Relaxed structures: In5P2As2Sb

A uniaxial stress strained In5P2As2Sb along [100]. Positive strain is tensile. Indices refer to the conventional cell of the ordered crystal (Cm). The atoms and the rest of the lattice relaxed, so that the only stress is the imposed one.

In5P2As2Sb (Cm), relaxed in optPBE-vdW (VASP):
{"group": "Cm", "cell": {"a": 14.575, "b": 4.394, "c": 10.75, "beta": 119.61}, "sites": [["As", "2a", 0.2028, 0, 0.8112], ["As", "2a", 0.4971, 0.5, 0.9894], ["In", "2a", 0.0989, 0.5, 0.6649], ["In", "2a", 0.2031, 0, 0.062], ["In", "2a", 0.3132, 0.5, 0.4527], ["In", "2a", 0.3974, 0, 0.838], ["In", "2a", 0.4864, 0.5, 0.2316], ["P", "2a", 0.2981, 0.5, 0.2007], ["P", "2a", 0.4016, 0, 0.598], ["Sb", "2a", 0.1014, 0.5, 0.4015]]}

In5P2As2Sb (Cm), relaxed in r2SCAN+D3(BJ)-ATM (our DFT code):
{"group": "Cm", "cell": {"a": 14.289, "b": 4.309, "c": 10.542, "beta": 119.61}, "sites": [["As", "2a", 0.2029, 0, 0.8115], ["As", "2a", 0.4969, 0.5, 0.989], ["In", "2a", 0.0994, 0.5, 0.6654], ["In", "2a", 0.2026, 0, 0.0616], ["In", "2a", 0.3135, 0.5, 0.4529], ["In", "2a", 0.3972, 0, 0.8384], ["In", "2a", 0.4864, 0.5, 0.231], ["P", "2a", 0.2977, 0.5, 0.2002], ["P", "2a", 0.4018, 0, 0.5984], ["Sb", "2a", 0.1015, 0.5, 0.4015]]}

In5P2As2Sb (Cm), relaxed in HISS+SOC (our DFT code):
{"group": "Cm", "cell": {"a": 14.234, "b": 4.286, "c": 10.504, "beta": 119.53}, "sites": [["As", "2a", 0.2027, 0, 0.8109], ["As", "2a", 0.4971, 0.5, 0.9896], ["In", "2a", 0.0991, 0.5, 0.6647], ["In", "2a", 0.2027, 0, 0.0612], ["In", "2a", 0.3132, 0.5, 0.4529], ["In", "2a", 0.3974, 0, 0.8387], ["In", "2a", 0.4865, 0.5, 0.2315], ["P", "2a", 0.2979, 0.5, 0.2004], ["P", "2a", 0.4018, 0, 0.5986], ["Sb", "2a", 0.1014, 0.5, 0.4014]]}

In5P2As2Sb (Cm), -0.8% uniaxial strain along [100], relaxed in r2SCAN (our DFT code):
{"group": "Cm", "cell": {"a": 14.231, "b": 4.33, "c": 10.578, "beta": 119.27}, "sites": [["As", "2a", 0.2024, 0, 0.8112], ["As", "2a", 0.4966, 0.5, 0.9887], ["In", "2a", 0.0998, 0.5, 0.6656], ["In", "2a", 0.2031, 0, 0.0618], ["In", "2a", 0.3137, 0.5, 0.4531], ["In", "2a", 0.3976, 0, 0.8387], ["In", "2a", 0.487, 0.5, 0.2313], ["P", "2a", 0.2974, 0.5, 0.2002], ["P", "2a", 0.4014, 0, 0.5982], ["Sb", "2a", 0.1009, 0.5, 0.4012]]}

In5P2As2Sb (Cm), -0.8% uniaxial strain along [100], relaxed in PBEsol (our DFT code):
{"group": "Cm", "cell": {"a": 14.167, "b": 4.31, "c": 10.532, "beta": 119.27}, "sites": [["As", "2a", 0.0034, 0, 0.0114], ["As", "2a", 0.2975, 0.5, 0.1886], ["In", "2a", 0.0132, 0, 0.769], ["In", "2a", 0.1024, 0.5, 0.1618], ["In", "2a", 0.1861, 0, 0.5469], ["In", "2a", 0.2966, 0.5, 0.9376], ["In", "2a", 0.4004, 0, 0.3343], ["P", "2a", 0.0989, 0.5, 0.4022], ["P", "2a", 0.2025, 0, 0.7996], ["Sb", "2a", 0.399, 0, 0.5986]]}

In5P2As2Sb (Cm), -0.8% uniaxial strain along [100], relaxed in optPBE-vdW (VASP):
{"group": "Cm", "cell": {"a": 14.458, "b": 4.398, "c": 10.745, "beta": 119.28}, "sites": [["As", "2a", 0.2024, 0, 0.8112], ["As", "2a", 0.4967, 0.5, 0.9889], ["In", "2a", 0.0994, 0.5, 0.6653], ["In", "2a", 0.2035, 0, 0.0625], ["In", "2a", 0.3135, 0.5, 0.4529], ["In", "2a", 0.3977, 0, 0.838], ["In", "2a", 0.4869, 0.5, 0.2316], ["P", "2a", 0.2978, 0.5, 0.2007], ["P", "2a", 0.4012, 0, 0.5977], ["Sb", "2a", 0.1009, 0.5, 0.4012]]}

In5P2As2Sb (Cm), -0.8% uniaxial strain along [100], relaxed in r2SCAN+D3(BJ)-ATM (our DFT code):
{"group": "Cm", "cell": {"a": 14.175, "b": 4.313, "c": 10.538, "beta": 119.27}, "sites": [["As", "2a", 0.2025, 0, 0.8115], ["As", "2a", 0.4965, 0.5, 0.9885], ["In", "2a", 0.0999, 0.5, 0.6657], ["In", "2a", 0.2031, 0, 0.0621], ["In", "2a", 0.3139, 0.5, 0.4531], ["In", "2a", 0.3975, 0, 0.8385], ["In", "2a", 0.4869, 0.5, 0.2311], ["P", "2a", 0.2974, 0.5, 0.2002], ["P", "2a", 0.4014, 0, 0.5981], ["Sb", "2a", 0.101, 0.5, 0.4013]]}

In5P2As2Sb (Cm), -0.8% uniaxial strain along [100], relaxed in HISS+SOC (our DFT code):
{"group": "Cm", "cell": {"a": 14.12, "b": 4.29, "c": 10.499, "beta": 119.2}, "sites": [["As", "2a", 0.2023, 0, 0.8109], ["As", "2a", 0.4967, 0.5, 0.9892], ["In", "2a", 0.0996, 0.5, 0.6651], ["In", "2a", 0.2032, 0, 0.0617], ["In", "2a", 0.3136, 0.5, 0.4531], ["In", "2a", 0.3977, 0, 0.8388], ["In", "2a", 0.487, 0.5, 0.2316], ["P", "2a", 0.2975, 0.5, 0.2004], ["P", "2a", 0.4014, 0, 0.5983], ["Sb", "2a", 0.1009, 0.5, 0.4011]]}

In5P2As2Sb (Cm), +0.8% uniaxial strain along [100], relaxed in r2SCAN (our DFT code):
{"group": "Cm", "cell": {"a": 14.46, "b": 4.322, "c": 10.589, "beta": 119.95}, "sites": [["As", "2a", 0.2032, 0, 0.8112], ["As", "2a", 0.4973, 0.5, 0.9897], ["In", "2a", 0.0989, 0.5, 0.6649], ["In", "2a", 0.2022, 0, 0.0609], ["In", "2a", 0.313, 0.5, 0.4527], ["In", "2a", 0.397, 0, 0.8386], ["In", "2a", 0.486, 0.5, 0.2312], ["P", "2a", 0.2982, 0.5, 0.2002], ["P", "2a", 0.4023, 0, 0.5988], ["Sb", "2a", 0.1019, 0.5, 0.4017]]}

In5P2As2Sb (Cm), +0.8% uniaxial strain along [100], relaxed in PBEsol (our DFT code):
{"group": "Cm", "cell": {"a": 14.396, "b": 4.302, "c": 10.541, "beta": 119.95}, "sites": [["As", "2a", 0.2033, 0, 0.8113], ["As", "2a", 0.4974, 0.5, 0.9897], ["In", "2a", 0.0986, 0.5, 0.6649], ["In", "2a", 0.2025, 0, 0.0614], ["In", "2a", 0.3131, 0.5, 0.4527], ["In", "2a", 0.397, 0, 0.8382], ["In", "2a", 0.4858, 0.5, 0.2311], ["P", "2a", 0.2982, 0.5, 0.2004], ["P", "2a", 0.402, 0, 0.5985], ["Sb", "2a", 0.1021, 0.5, 0.4019]]}

In5P2As2Sb (Cm), +0.8% uniaxial strain along [100], relaxed in optPBE-vdW (VASP):
{"group": "Cm", "cell": {"a": 14.691, "b": 4.39, "c": 10.756, "beta": 119.95}, "sites": [["As", "2a", 0.2031, 0, 0.8111], ["As", "2a", 0.4974, 0.5, 0.9899], ["In", "2a", 0.0984, 0.5, 0.6646], ["In", "2a", 0.2027, 0, 0.0615], ["In", "2a", 0.3128, 0.5, 0.4525], ["In", "2a", 0.3971, 0, 0.838], ["In", "2a", 0.486, 0.5, 0.2316], ["P", "2a", 0.2984, 0.5, 0.2007], ["P", "2a", 0.402, 0, 0.5983], ["Sb", "2a", 0.1019, 0.5, 0.4017]]}

In5P2As2Sb (Cm), +0.8% uniaxial strain along [100], relaxed in r2SCAN+D3(BJ)-ATM (our DFT code):
{"group": "Cm", "cell": {"a": 14.403, "b": 4.305, "c": 10.548, "beta": 119.95}, "sites": [["As", "2a", 0.0027, 0, 0.0105], ["As", "2a", 0.2967, 0.5, 0.1885], ["In", "2a", 0.0141, 0, 0.769], ["In", "2a", 0.1031, 0.5, 0.1616], ["In", "2a", 0.1869, 0, 0.5473], ["In", "2a", 0.2978, 0.5, 0.9389], ["In", "2a", 0.401, 0, 0.335], ["P", "2a", 0.0978, 0.5, 0.4013], ["P", "2a", 0.2019, 0, 0.7998], ["Sb", "2a", 0.398, 0, 0.5982]]}

In5P2As2Sb (Cm), +0.8% uniaxial strain along [100], relaxed in HISS+SOC (our DFT code):
{"group": "Cm", "cell": {"a": 14.348, "b": 4.282, "c": 10.51, "beta": 119.86}, "sites": [["As", "2a", 0.2031, 0, 0.8109], ["As", "2a", 0.4975, 0.5, 0.9901], ["In", "2a", 0.0987, 0.5, 0.6644], ["In", "2a", 0.2024, 0, 0.0608], ["In", "2a", 0.3128, 0.5, 0.4527], ["In", "2a", 0.3971, 0, 0.8387], ["In", "2a", 0.4861, 0.5, 0.2315], ["P", "2a", 0.2983, 0.5, 0.2004], ["P", "2a", 0.4022, 0, 0.5989], ["Sb", "2a", 0.1019, 0.5, 0.4016]]}

In5P2As2Sb (Cm), +1.6% uniaxial strain along [100], relaxed in r2SCAN (our DFT code):
{"group": "Cm", "cell": {"a": 14.575, "b": 4.318, "c": 10.597, "beta": 120.29}, "sites": [["As", "2a", 0.2035, 0, 0.8112], ["As", "2a", 0.4977, 0.5, 0.9902], ["In", "2a", 0.0984, 0.5, 0.6645], ["In", "2a", 0.2019, 0, 0.0605], ["In", "2a", 0.3127, 0.5, 0.4525], ["In", "2a", 0.3968, 0, 0.8386], ["In", "2a", 0.4856, 0.5, 0.2312], ["P", "2a", 0.2985, 0.5, 0.2003], ["P", "2a", 0.4026, 0, 0.5992], ["Sb", "2a", 0.1024, 0.5, 0.4019]]}

In5P2As2Sb (Cm), +1.6% uniaxial strain along [100], relaxed in PBEsol (our DFT code):
{"group": "Cm", "cell": {"a": 14.51, "b": 4.298, "c": 10.548, "beta": 120.3}, "sites": [["As", "2a", 0.0022, 0, 0.0098], ["As", "2a", 0.2964, 0.5, 0.1887], ["In", "2a", 0.0147, 0, 0.7689], ["In", "2a", 0.1033, 0.5, 0.1618], ["In", "2a", 0.1872, 0, 0.5475], ["In", "2a", 0.2979, 0.5, 0.9391], ["In", "2a", 0.4018, 0, 0.3355], ["P", "2a", 0.0976, 0.5, 0.4011], ["P", "2a", 0.2015, 0, 0.7996], ["Sb", "2a", 0.3974, 0, 0.5979]]}

In5P2As2Sb (Cm), +1.6% uniaxial strain along [100], relaxed in optPBE-vdW (VASP):
{"group": "Cm", "cell": {"a": 14.808, "b": 4.386, "c": 10.765, "beta": 120.29}, "sites": [["As", "2a", 0.2035, 0, 0.8111], ["As", "2a", 0.4978, 0.5, 0.9904], ["In", "2a", 0.0979, 0.5, 0.6642], ["In", "2a", 0.2024, 0, 0.0611], ["In", "2a", 0.3125, 0.5, 0.4523], ["In", "2a", 0.3969, 0, 0.838], ["In", "2a", 0.4856, 0.5, 0.2317], ["P", "2a", 0.2988, 0.5, 0.2007], ["P", "2a", 0.4024, 0, 0.5986], ["Sb", "2a", 0.1023, 0.5, 0.402]]}

In5P2As2Sb (Cm), +1.6% uniaxial strain along [100], relaxed in r2SCAN+D3(BJ)-ATM (our DFT code):
{"group": "Cm", "cell": {"a": 14.518, "b": 4.301, "c": 10.555, "beta": 120.3}, "sites": [["As", "2a", 0.2037, 0, 0.8115], ["As", "2a", 0.4976, 0.5, 0.99], ["In", "2a", 0.0985, 0.5, 0.6647], ["In", "2a", 0.2018, 0, 0.0607], ["In", "2a", 0.3127, 0.5, 0.4525], ["In", "2a", 0.3966, 0, 0.8384], ["In", "2a", 0.4855, 0.5, 0.231], ["P", "2a", 0.2984, 0.5, 0.2002], ["P", "2a", 0.4026, 0, 0.5991], ["Sb", "2a", 0.1025, 0.5, 0.402]]}

In5P2As2Sb (Cm), +1.6% uniaxial strain along [100], relaxed in HISS+SOC (our DFT code):
{"group": "Cm", "cell": {"a": 14.461, "b": 4.278, "c": 10.518, "beta": 120.2}, "sites": [["As", "2a", 0.2034, 0, 0.8109], ["As", "2a", 0.4978, 0.5, 0.9905], ["In", "2a", 0.0983, 0.5, 0.6641], ["In", "2a", 0.202, 0, 0.0604], ["In", "2a", 0.3125, 0.5, 0.4525], ["In", "2a", 0.3968, 0, 0.8387], ["In", "2a", 0.4856, 0.5, 0.2315], ["P", "2a", 0.2986, 0.5, 0.2005], ["P", "2a", 0.4026, 0, 0.5992], ["Sb", "2a", 0.1023, 0.5, 0.4018]]}

In5P2As2Sb (Cm), +1.6% uniaxial strain along [100], other dimensions held, relaxed in r2SCAN (our DFT code):
{"group": "Cm", "cell": {"a": 14.575, "b": 4.326, "c": 10.625, "beta": 120.0}, "sites": [["As", "2a", 0.2033, 0, 0.811], ["As", "2a", 0.4976, 0.5, 0.9902], ["In", "2a", 0.0985, 0.5, 0.6645], ["In", "2a", 0.202, 0, 0.0605], ["In", "2a", 0.3127, 0.5, 0.4525], ["In", "2a", 0.3969, 0, 0.8388], ["In", "2a", 0.4858, 0.5, 0.2314], ["P", "2a", 0.2984, 0.5, 0.2003], ["P", "2a", 0.4026, 0, 0.5992], ["Sb", "2a", 0.1021, 0.5, 0.4017]]}

In5P2As2Sb (Cm), +1.6% uniaxial strain along [100], other dimensions held, relaxed in PBEsol (our DFT code):
{"group": "Cm", "cell": {"a": 14.51, "b": 4.306, "c": 10.577, "beta": 120.0}, "sites": [["As", "2a", 0.0022, 0, 0.0098], ["As", "2a", 0.2966, 0.5, 0.189], ["In", "2a", 0.0145, 0, 0.7688], ["In", "2a", 0.1031, 0.5, 0.1616], ["In", "2a", 0.1872, 0, 0.5474], ["In", "2a", 0.2977, 0.5, 0.9391], ["In", "2a", 0.4018, 0, 0.3355], ["P", "2a", 0.0977, 0.5, 0.4012], ["P", "2a", 0.2015, 0, 0.7995], ["Sb", "2a", 0.3977, 0, 0.5981]]}

In5P2As2Sb (Cm), +1.6% uniaxial strain along [100], other dimensions held, relaxed in optPBE-vdW (VASP):
{"group": "Cm", "cell": {"a": 14.808, "b": 4.394, "c": 10.792, "beta": 120.0}, "sites": [["As", "2a", 0.0022, 0, 0.0096], ["As", "2a", 0.2968, 0.5, 0.1891], ["In", "2a", 0.0143, 0, 0.7683], ["In", "2a", 0.1029, 0.5, 0.1618], ["In", "2a", 0.1874, 0, 0.5476], ["In", "2a", 0.2975, 0.5, 0.9389], ["In", "2a", 0.402, 0, 0.3358], ["P", "2a", 0.0977, 0.5, 0.4014], ["P", "2a", 0.2013, 0, 0.7992], ["Sb", "2a", 0.3979, 0, 0.5983]]}

In5P2As2Sb (Cm), +1.6% uniaxial strain along [100], other dimensions held, relaxed in r2SCAN+D3(BJ)-ATM (our DFT code):
{"group": "Cm", "cell": {"a": 14.518, "b": 4.309, "c": 10.583, "beta": 120.0}, "sites": [["As", "2a", 0.0024, 0, 0.01], ["As", "2a", 0.2966, 0.5, 0.1887], ["In", "2a", 0.0143, 0, 0.7688], ["In", "2a", 0.1032, 0.5, 0.1614], ["In", "2a", 0.1872, 0, 0.5474], ["In", "2a", 0.298, 0.5, 0.9393], ["In", "2a", 0.4014, 0, 0.3354], ["P", "2a", 0.0975, 0.5, 0.4009], ["P", "2a", 0.2016, 0, 0.7997], ["Sb", "2a", 0.3978, 0, 0.5982]]}

In5P2As2Sb (Cm), +1.6% uniaxial strain along [100], other dimensions held, relaxed in HISS+SOC (our DFT code):
{"group": "Cm", "cell": {"a": 14.461, "b": 4.286, "c": 10.545, "beta": 119.92}, "sites": [["As", "2a", 0.0022, 0, 0.0095], ["As", "2a", 0.2968, 0.5, 0.1893], ["In", "2a", 0.0142, 0, 0.7684], ["In", "2a", 0.103, 0.5, 0.1611], ["In", "2a", 0.1875, 0, 0.5475], ["In", "2a", 0.2979, 0.5, 0.9396], ["In", "2a", 0.4017, 0, 0.336], ["P", "2a", 0.0975, 0.5, 0.4008], ["P", "2a", 0.2015, 0, 0.7995], ["Sb", "2a", 0.3979, 0, 0.5984]]}
